Crystal record: NaCuHgSnS4 (I-4)

NaCuHgSnS4 was modelled from AgCuHgSnS4 (I-4) by replacing Ag by Na.

Structure relaxed by r2SCAN in a DFT program. Relaxed separately: the hybrid HSE06 and PBEsol.

Computing times, on virtual CPUs of a shared AMD EPYC server
Method | k-points | One run
r2SCAN | 6×6×6 | 65 s on 1 CPU
PBEsol | 6×6×6 | 38 s on 1 CPU
r2SCAN+SOC | 6×6×6 | 89 s on 2 CPUs
PBE0 | 3×3×3 | 62 s on 1 CPU
HSE06 | 3×3×3 | 63 s on 1 CPU
One run is the wall time to compute the 8-atom cell from scratch, at fixed geometry with those k-points, plus any analysis of its bands, orbitals and charges, which differs between methods. Semilocal runs correct the energies, forces and stresses of PBE0 and HSE06 for a coarse k-mesh, and a single run's time leaves them out.

Spin-orbit coupling is left out of the properties listed below, though the crystal holds Hg. The formation energy's elemental references include the S8 molecule. The HSE06 k-mesh is coarse, which can put its gap about 0.1 eV off.

Band gap (eV): r2SCAN gives 0.44, HSE06 gives 1.31, PBEsol gives 0.18
Formation energy (eV/atom): r2SCAN gives −0.588, HSE06 gives −0.567, PBEsol gives −0.489
Volume per atom (Å³): r2SCAN gives 23.85, HSE06 gives 24.05, PBEsol gives 23.43
Bulk modulus (GPa): PBEsol gives 53
Harmonic-mean electron mass (m_e): r2SCAN gives 0.122, HSE06 gives 0.177
Harmonic-mean hole mass (m_e): r2SCAN gives 0.43, HSE06 gives 0.56

In r2SCAN the gap is direct; the valence edge is mainly S p and Cu d. PBE0 typically makes a semiconductor's gap 0.5 eV too wide. The hybrid PBE0 in a DFT program disagrees on the band gap, giving 1.98 eV.

At 0 K, r2SCAN finds no imaginary vibration at the zone centre.

data_NaCuHgSnS4
_symmetry_space_group_name_H-M 'I-4'
_symmetry_Int_Tables_number 82
_cell_length_a 5.794
_cell_length_b 5.794
_cell_length_c 11.37
_cell_angle_alpha 90
_cell_angle_beta 90
_cell_angle_gamma 90
loop_
_atom_site_label
_atom_site_fract_x
_atom_site_fract_y
_atom_site_fract_z
S1 0.2098 0.2351 0.377
Cu1 0 0 0.5
Na1 0 0 0
Sn1 0 0.5 0.25
Hg1 0.5 0 0.25